Relaxed structures: CuRh2O4

Biaxial strain was applied to CuRh2O4 in the (001) plane. Positive strain is tensile. The atoms and the rest of the lattice relaxed, so that the only stress is the imposed one.

CuRh2O4 (Fd-3m), spin-polarized, relaxed in PBEsol (GPAW):
{"group": "Fd-3m", "origin": 2, "cell": {"a": 8.512}, "sites": [["Cu", "8b", 0.125, 0.125, 0.625], ["O", "32e", 0.011, 0.011, 0.239], ["Rh", "16c", 0, 0, 0]]}

CuRh2O4 (Fd-3m), -0.5% biaxial strain in the (001) plane, spin-polarized, relaxed in PBEsol (GPAW):
{"group": "I4_1/amd", "origin": 2, "cell": {"a": 5.989, "c": 8.587}, "sites": [["Cu", "4a", 0, 0.25, 0.875], ["O", "16h", 0, 0.0199, 0.2631], ["Rh", "8d", 0, 0, 0.5]]}

CuRh2O4 (Fd-3m), +0.5% biaxial strain in the (001) plane, spin-polarized, relaxed in PBEsol (GPAW):
{"group": "I4_1/amd", "origin": 2, "cell": {"a": 6.049, "c": 8.436}, "sites": [["Cu", "4b", 0, 0.25, 0.375], ["O", "16h", 0, 0.0243, 0.7589], ["Rh", "8c", 0, 0, 0]]}

CuRh2O4 (Fd-3m), +1% biaxial strain in the (001) plane, spin-polarized, relaxed in PBEsol (GPAW):
{"group": "I4_1/amd", "origin": 2, "cell": {"a": 6.079, "c": 8.356}, "sites": [["Cu", "4b", 0, 0.25, 0.375], ["O", "16h", 0, 0.0264, 0.7567], ["Rh", "8c", 0, 0, 0]]}

CuRh2O4 (Fd-3m), +1% biaxial strain in the (001) plane, other dimensions held, spin-polarized, relaxed in PBEsol (GPAW):
{"group": "I4_1/amd", "origin": 2, "cell": {"a": 6.079, "c": 8.512}, "sites": [["Cu", "4b", 0, 0.25, 0.375], ["O", "16h", 0, 0.0249, 0.7603], ["Rh", "8c", 0, 0, 0]]}
